Relaxed structures: LaFe4P12

The amount of Ni in LaFe4P12 was varied, by putting it in place of one Fe atom in cells of 34 and 17 atoms. In each cell the atoms and the lattice relaxed.

Ni substituting for Fe in LaFe4P12 (Im-3), 12.5% Ni, relaxed in PBEsol (VASP):
{"group": "R-3", "cell": {"a": 10.954, "c": 13.426}, "sites": [["Fe", "3a", 0, 0, 0], ["Fe", "9d", 0, 0.5, 0.5], ["Fe", "9e", 0, 0.5, 0], ["La", "6c", 0, 0, 0.247], ["Ni", "3b", 0, 0, 0.5], ["P", "18f", 0.0151, 0.1833, 0.0817], ["P", "18f", 0.0159, 0.1876, 0.5843], ["P", "18f", 0.0481, 0.6003, 0.3511], ["P", "18f", 0.0484, 0.6007, 0.8506]]}

Ni substituting for Fe in LaFe4P12 (Im-3), 25% Ni, relaxed in PBEsol (VASP):
{"group": "R-3", "cell": {"a": 10.974, "c": 6.709}, "sites": [["Fe", "9d", 0, 0.5, 0.5], ["La", "3a", 0, 0, 0], ["Ni", "3b", 0, 0, 0.5], ["P", "18f", 0.0161, 0.8277, 0.3315], ["P", "18f", 0.0477, 0.4475, 0.799]]}
